Orthorhombic Ta3W4Ru from first principles

Ta3W4Ru was built from Ta3W4Mo (Pmm2; itself made from W by substitution) by replacing Mo by Ru.

How was it computed?
The geometry is from r2SCAN (our DFT code, 500 eV cutoff) under symmetry constraints. Values from PBEsol (our DFT code) follow a separate relaxation.

Computing times, on virtual CPUs of a shared AMD EPYC server
Method | k-points | One run
r2SCAN (our DFT code) | 8×8×8 | 2.1 min on 1 CPU
PBEsol (our DFT code) | 8×8×8 | 1.7 min on 1 CPU
r2SCAN+rVV10 (VASP) | 8×8×8 | not given
OFR2 (VASP) | 8×8×8 | not given
HSE06 (our DFT code) | 7×7×7 | 72 s on 8 CPUs
HSEsol (our DFT code) | 7×7×7 | 70 s on 8 CPUs
PBEsol+DMFT (w2dynamics) | 8×8×8 | not given
One run is the wall time to compute the 8-atom cell from scratch, at fixed geometry with those k-points, plus any analysis of its bands, orbitals and charges, which differs between methods. DMFT's k-points and times are for primitive cells, which can have fewer atoms, and one run covers its bands and all the iterations of its loop.

The resistivity is only the part that phonons cause in a perfect, ordered crystal, by the Boltzmann equation with harmonic phonons and no thermal expansion. In tests, half of 74 compounds measured 1.1 to 2 times r2SCAN's value, or 1.2 to 2.1 times PBEsol's, in part from their defects. A quarter measured more, carbides often several times as much, and a few about a third less than was computed. Spin-orbit coupling is left out, and can matter with Ta or W: in tests with Ta, W, Re, Ir and Pt, leaving it out put the resistivity 4 to 36% low. The mean over directions is the inverse of the mean conductivity, and is near a polycrystal's value.

Where are the atoms?
The crystal is orthorhombic, Pmm2 (No. 25), with a = 5.086 Å, b = 5.119 Å, c = 5.100 Å. Its sites are Ru 1b (0, 1/2, 0.751); Ta 2h (1/2, 0.248, 0.008), 1d (1/2, 1/2, 0.510); W 1b (0, 1/2, 0.252), 2e (0.250, 0, 0.491), 1a (0, 0, 0.990).

What does the calculation predict?
Formation energy (eV/atom): r2SCAN gives 0.075, PBEsol gives 0.078
Volume per atom (Å³): r2SCAN gives 16.59, PBEsol gives 16.35
Resistivity from phonons at 300 K (mean over directions), in μΩ cm: r2SCAN gives 51.1, PBEsol gives 50.1
Bulk modulus (GPa): PBEsol gives 272

It has no band gap in r2SCAN, and the states at the Fermi level are mainly W d and Ta d. It has none in HSE06 or HSEsol either. Dynamical mean-field theory (PBEsol+DMFT in w2dynamics; U = 4.7 eV and J = 0.62 eV on Ru d) describes the paramagnet at 600 K. Such results depend on U and J. The paramagnet is a Fermi liquid. It has a mass enhancement of 1.0 and no large unscreened d moment.

What is known of its stability?
At 0 K, r2SCAN finds no imaginary vibration in a supercell of 64 atoms. In r2SCAN it is unstable against its elements.